Relaxed structures: ZrTi2N3

One point defect at a time was put into ZrTi2N3: N vacancy (next to 3 Ti and 3 Zr); Zr vacancy. The perfect cell has 24 atoms. Its lattice was held, and the atoms relaxed.

A neutral N vacancy (next to 3 Ti and 3 Zr) in ZrTi2N3 (P-3m1), 24-atom cell, relaxed in PBEsol (Quantum ESPRESSO):
{"group": "P3m1", "cell": {"a": 6.122, "c": 7.488}, "sites": [["N", "1b", "1/3", "2/3", 0.817], ["N", "1c", "2/3", "1/3", 0.4988], ["N", "3d", 0.0005, 0.5002, 0.1838], ["N", "3d", 0.1656, 0.3313, 0.4986], ["N", "3d", 0.334, 0.167, 0.8159], ["Ti", "1a", 0, 0, 0.6567], ["Ti", "1b", "1/3", "2/3", 0.3387], ["Ti", "3d", 0.0008, 0.5004, 0.6587], ["Ti", "3d", 0.3466, 0.1733, 0.346], ["Zr", "1c", "2/3", "1/3", 0.0025], ["Zr", "3d", 0.1683, 0.3367, 0.9979]]}

A neutral Zr vacancy in ZrTi2N3 (P-3m1), 24-atom cell, relaxed in PBEsol (Quantum ESPRESSO):
{"group": "P-3m1", "cell": {"a": 6.122, "c": 7.488}, "sites": [["N", "1b", 0, 0, 0.5], ["N", "2d", "1/3", "2/3", 0.1816], ["N", "3f", 0, 0.5, 0.5], ["N", "6i", 0.1705, 0.341, 0.8144], ["Ti", "2d", "1/3", "2/3", 0.6473], ["Ti", "6i", 0.1613, 0.3225, 0.3328], ["Zr", "3e", 0, 0.5, 0]]}
